Trigonal Ag2ClI from first principles

The starting structure is that of AgCl (Fm-3m), with half of the Cl replaced by I in one ordered arrangement.

Method
LDA: plane-wave DFT (GPAW), gave the structure
HSE06@PBE: hybrid DFT (GPAW), at the LDA geometry
PET-OMat-S: machine-learned potential, relaxed for itself
r2SCAN+D4: meta-GGA DFT (VASP), at the LDA geometry

Computing times, on virtual CPUs of a shared server
Method | k-points | One run
LDA (GPAW) | 10×10×10 | 2.2 min on 4 CPUs
r2SCAN+D4 (VASP) | 10×10×10 | not given
HSE06@PBE (GPAW) | 5×5×5 | 8.5 min on 2 CPUs
PET-OMat-S | n/a | under 1 s on 1 CPU
One run is the wall time to compute the 4-atom cell from scratch, at fixed geometry with those k-points, plus any analysis of its bands, orbitals and charges, which differs between methods.

A machine-learned potential finds that this structure, once disturbed, distorts and gains at least 25 meV per atom. Spin-orbit coupling is left out of the properties listed below, though the crystal holds I. The formation energy's elemental references include the I2 molecule.

Structure
The crystal is trigonal (R-3m). Its primitive cell in POSCAR format:
Ag2ClI
1.0
2.0317 3.519 0
-2.0317 3.519 0
0 -2.346 6.2812
Cl Ag I
1 2 1
Direct
0.5 0.5 0.5
0.2417 0.2417 0.7252
0.7583 0.7583 0.2748
0 0 0

Ag has 3 Cl at 2.74 and 3 I at 2.91 Å.

Properties
Property | Method and value
Band gap (eV) | LDA gives 0.23, HSE06@PBE gives 1.59, r2SCAN+D4 gives 1.02
Formation energy (eV/atom) | LDA gives −0.421, PET-OMat-S gives −0.414
Volume per atom (Å³) | LDA gives 22.45, PET-OMat-S gives 25.57
Bulk modulus (GPa) | PET-OMat-S gives 38

The LDA gap is so narrow that the bands may be crossed or inverted. RPBE in the program VASP disagrees on the volume per atom, giving 27.67 Å³.

Stability
At 0 K, PET-OMat-S finds it unstable, with imaginary vibration at the zone centre (down to 25i cm⁻¹).